Relaxed structures: Au4PbBi

One point defect at a time was put into Au4PbBi: Pb vacancy; Pb interstitial. The perfect cell has 24 atoms. Its lattice was held, and the atoms relaxed.

Au4PbBi (F-43m), relaxed in PBE (VASP):
{"group": "F-43m", "cell": {"a": 8.102}, "sites": [["Au", "16e", 0.125, 0.125, 0.375], ["Bi", "4d", 0.25, 0.25, 0.75], ["Pb", "4a", 0, 0, 0]]}

A neutral Pb vacancy in Au4PbBi (F-43m), 24-atom cell, relaxed in PBE (VASP):
{"group": "P-43m", "cell": {"a": 8.102}, "sites": [["Au", "4e", 0.3755, 0.3755, 0.3755], ["Au", "12i", 0.1244, 0.1244, 0.3729], ["Bi", "4e", 0.2359, 0.2359, 0.7641], ["Pb", "3c", 0, 0.5, 0.5]]}

A neutral Pb interstitial in Au4PbBi (F-43m), 24-atom cell, relaxed in PBE (VASP):
25
Lattice="0 8.1016 0 0 0 8.1016 8.1016 0 0" pbc="T T T"
Pb 4.1 3.126 0.062
Pb 4.605 6.048 0.544
Au 2.578 0.67 0.963
Au 1.108 3.048 1.028
Au 7.262 5.149 1.074
Au 5.315 0.489 1.265
Bi 1.822 6.018 2.1
Bi 6.498 2.591 2.451
Au 3.156 3.055 3.04
Au 7.033 7.247 2.979
Au 1.072 1.121 3.176
Au 5.123 5.15 3.204
Pb 3.983 0.001 3.902
Pb 0.294 4.134 4.351
Au 0.858 6.977 4.916
Au 7.226 1.127 5.122
Au 3.106 5.059 5.149
Au 5.08 3.059 5.164
Bi 6.148 6.035 5.859
Bi 1.988 1.959 6.036
Au 5.013 0.684 6.63
Au 2.766 7.245 6.81
Au 7.087 3.058 7.21
Au 1.108 5.056 7.162
Pb 7.955 8.1 8.034
